Magnetic moments of Hg2Cr3O8 (P4bm)

The starting structure is that of V3Tl2O8 (P4bm), with V replaced by Cr, and Tl replaced by Hg.

Method
VASP relaxed the atoms and the lattice in PBE+U, with PBE PAW potentials (O, Cr_pv, Hg), a 520 eV cutoff, Gaussian smearing of 0.05 eV, U = 3.7 eV on Cr d and 3×3×3 k-points along the computed cell's own vectors. r2SCAN was run once at that geometry, with no U, from the same starting spins. Its potential for Cr has the 3p shell in the core. The spins are collinear and spin–orbit coupling is left out, so no moment has an orbital part. An atom's moment is the part within a sphere round it, so the atoms' moments needn't add up to the cell's. In a test, such moments on V to Ni lay typically 0.2 to 0.4 μB from measured ordered moments. In a test, a search of spin orders like the one below ended with antiparallel spins for three in four known antiferromagnets, and with parallel ones for seven in eight ferromagnets.

Computing times, on virtual CPUs of a shared server
Method | k-points | Work | Runs | Total CPU time
PBE+U (VASP) | 3×3×3 | 1 cell of 26 atoms, relaxed | 11 | 6.6 h
r2SCAN (VASP) | 3×3×3 | 1 cell of 26 atoms, fixed geometry | 1 | 80 min
A total includes any relaxation, mostly from another method's geometry, and further runs for band edges, spin states, other properties or references, whose cells and meshes can differ.

The atoms moved far, or the cell changed much in shape, as it relaxed. So its bonds may not be those of the starting structure. The PBE+U formation energy is against the pure elements, each relaxed by the same method but with no U on Cr. It includes the fitted corrections of Wang et al. (2021) that the Materials Project uses: −0.687 eV for each O and −1.999 eV for each Cr. In a test on known compounds, such values lay typically 0.05 eV per atom from measured enthalpies, and over 0.18 in one case of ten. It doesn't show whether the crystal is stable against other compounds.

Structure
The crystal is tetragonal, P4bm (No. 100), with a = 8.741 Å, c = 7.805 Å. These and the sites are of the conventional cell, and the computed one has 26 atoms.

Element | Site | Position | Spin moment in PBE+U (μB) | Spin moment in r2SCAN (μB)
O | 2b | 0, 1/2, 0.3632 | −0.09 | −0.04
O | 4c | 0.1301, 0.3699, 0.0850 | −0.10 | −0.08
O | 8d | 0.0895, 0.1866, 0.3647 | −0.03 | 0.00
O | 2a | 0, 0, 0.0951 | −0.19 | −0.14
Cr | 4c | 0.1353, 0.3647, 0.2872 | 0.72 | 0.54
Cr | 2a | 0, 0, 0.2962 | 1.29 | 1.24
Hg | 4c | 0.3612, 0.1388, 0.7497 | −0.04 | −0.02

Results
Property | Method and value
Net spin moment of the 26-atom cell | PBE+U gives 4.00 μB, r2SCAN gives 4.00 μB
Formation energy | PBE+U gives −1.339 eV/atom
Volume | PBE+U gives 22.93 Å³ per atom

In PBE+U the state given has parallel spins, and a gap at the computed k-points. Its spins started with sizes of 4 μB on Cr. The crystal was first relaxed from a start with parallel spins, and two other patterns of signs were then tried at that geometry. The first state is the one given. The nearest other had antiparallel spins that cancel, and lay 4 meV per atom of Cr above it. So small a difference leaves the true order open. The relaxation kept the symmetry of the atoms and their starting spins. Any distortions of under 0.02 Å were then averaged out.